Relaxed structures: Cu2ZnSnO4

In Cu2ZnSnO4, every Sn atom was replaced by Si, Ge or Pb. Each began in the structure of Cu2ZnSnO4, and the atoms and the lattice relaxed within its symmetry.

Cu2ZnSnO4 (P-3m1), unstable to distortion according to a learned potential, relaxed in PBEsol (VASP):
{"group": "P-3m1", "cell": {"a": 3.248, "c": 11.435}, "sites": [["Cu", "2d", "1/3", "2/3", 0.2395], ["O", "2d", "1/3", "2/3", 0.0855], ["O", "2d", "1/3", "2/3", 0.4034], ["Sn", "1b", 0, 0, 0.5], ["Zn", "1a", 0, 0, 0]]}

Cu2ZnSnO4 (P-3m1), unstable to distortion according to a learned potential, relaxed in PBE (SIESTA):
{"group": "P-3m1", "cell": {"a": 3.324, "c": 11.623}, "sites": [["Cu", "2d", "1/3", "2/3", 0.2383], ["O", "2d", "1/3", "2/3", 0.0846], ["O", "2d", "1/3", "2/3", 0.4023], ["Sn", "1b", 0, 0, 0.5], ["Zn", "1a", 0, 0, 0]]}

Cu2ZnSiO4 (P-3m1), spin-polarized, unstable to distortion according to a learned potential, relaxed in PBE (SIESTA):
{"group": "P-3m1", "cell": {"a": 2.947, "c": 11.884}, "sites": [["Cu", "2d", "1/3", "2/3", 0.2473], ["O", "2d", "1/3", "2/3", 0.096], ["O", "2d", "1/3", "2/3", 0.4236], ["Si", "1b", 0, 0, 0.5], ["Zn", "1a", 0, 0, 0]]}

Cu2ZnPbO4 (P-3m1), spin-polarized, relaxed in PBEsol (VASP):
{"group": "P-3m1", "cell": {"a": 3.344, "c": 11.561}, "sites": [["Cu", "2d", "1/3", "2/3", 0.2331], ["O", "2d", "1/3", "2/3", 0.0809], ["O", "2d", "1/3", "2/3", 0.3886], ["Pb", "1b", 0, 0, 0.5], ["Zn", "1a", 0, 0, 0]]}

Cu2ZnPbO4 (P-3m1), spin-polarized, relaxed in PBE (SIESTA) (doubtful):
{"group": "P-3m1", "cell": {"a": 3.44, "c": 11.709}, "sites": [["Cu", "2d", "1/3", "2/3", 0.232], ["O", "2d", "1/3", "2/3", 0.0794], ["O", "2d", "1/3", "2/3", 0.3879], ["Pb", "1b", 0, 0, 0.5], ["Zn", "1a", 0, 0, 0]]}
